Relaxed structures: In6GaP5As2

In In6GaP5As2, every Ga atom was replaced by B or Al. Each began in the structure of In6GaP5As2, and the atoms and the lattice relaxed within its symmetry.

In6BP5As2 (I4mm), unstable to distortion according to a learned potential, relaxed in PBEsol (VASP):
{"group": "I4mm", "cell": {"a": 3.799, "c": 39.643}, "sites": [["As", "2a", 0, 0, 0.3675], ["As", "2a", 0, 0, 0.502], ["B", "2a", 0, 0, 0.0019], ["In", "2a", 0, 0, 0.1437], ["In", "2a", 0, 0, 0.28], ["In", "2a", 0, 0, 0.4338], ["In", "2a", 0, 0, 0.5703], ["In", "2a", 0, 0, 0.7138], ["In", "2a", 0, 0, 0.852], ["P", "2a", 0, 0, 0.0499], ["P", "2a", 0, 0, 0.2108], ["P", "2a", 0, 0, 0.6342], ["P", "2a", 0, 0, 0.7861], ["P", "2a", 0, 0, 0.9539]]}

In6AlP5As2 (I4mm), relaxed in PBEsol (VASP):
{"group": "I4mm", "cell": {"a": 3.833, "c": 39.424}, "sites": [["Al", "2a", 0, 0, 0.0028], ["As", "2a", 0, 0, 0.3624], ["As", "2a", 0, 0, 0.5025], ["In", "2a", 0, 0, 0.1421], ["In", "2a", 0, 0, 0.2804], ["In", "2a", 0, 0, 0.4309], ["In", "2a", 0, 0, 0.5733], ["In", "2a", 0, 0, 0.7119], ["In", "2a", 0, 0, 0.8511], ["P", "2a", 0, 0, 0.0649], ["P", "2a", 0, 0, 0.2117], ["P", "2a", 0, 0, 0.6401], ["P", "2a", 0, 0, 0.7842], ["P", "2a", 0, 0, 0.9416]]}
